Relaxed structures: Ba2PbSnO6

Biaxial strain was applied to Ba2PbSnO6 in the (001) plane. Positive strain is tensile. The atoms and the rest of the lattice relaxed, so that the only stress is the imposed one.

Ba2PbSnO6 (P4/mmm), -0.75% biaxial strain in the (001) plane, relaxed in PBEsol (VASP):
{"group": "P4/mmm", "cell": {"a": 5.914, "c": 4.231}, "sites": [["Ba", "2e", 0, 0.5, 0.5], ["O", "1b", 0, 0, 0.5], ["O", "1d", 0.5, 0.5, 0.5], ["O", "4j", 0.256, 0.256, 0], ["Pb", "1a", 0, 0, 0], ["Sn", "1c", 0.5, 0.5, 0]]}

Ba2PbSnO6 (P4/mmm), -1.5% biaxial strain in the (001) plane, relaxed in PBEsol (VASP):
{"group": "P4/mmm", "cell": {"a": 5.869, "c": 4.25}, "sites": [["Ba", "2e", 0, 0.5, 0.5], ["O", "1b", 0, 0, 0.5], ["O", "1d", 0.5, 0.5, 0.5], ["O", "4j", 0.2558, 0.2558, 0], ["Pb", "1a", 0, 0, 0], ["Sn", "1c", 0.5, 0.5, 0]]}

Ba2PbSnO6 (P4/mmm), -2.25% biaxial strain in the (001) plane, relaxed in PBEsol (VASP):
{"group": "P4/mmm", "cell": {"a": 5.825, "c": 4.27}, "sites": [["Ba", "2e", 0, 0.5, 0.5], ["O", "1b", 0, 0, 0.5], ["O", "1d", 0.5, 0.5, 0.5], ["O", "4j", 0.2557, 0.2557, 0], ["Pb", "1a", 0, 0, 0], ["Sn", "1c", 0.5, 0.5, 0]]}

Ba2PbSnO6 (P4/mmm), -2.25% biaxial strain in the (001) plane, other dimensions held, relaxed in PBEsol (VASP):
{"group": "P4/mmm", "cell": {"a": 5.825, "c": 4.213}, "sites": [["Ba", "2e", 0, 0.5, 0.5], ["O", "1b", 0, 0, 0.5], ["O", "1d", 0.5, 0.5, 0.5], ["O", "4j", 0.2557, 0.2557, 0], ["Pb", "1a", 0, 0, 0], ["Sn", "1c", 0.5, 0.5, 0]]}
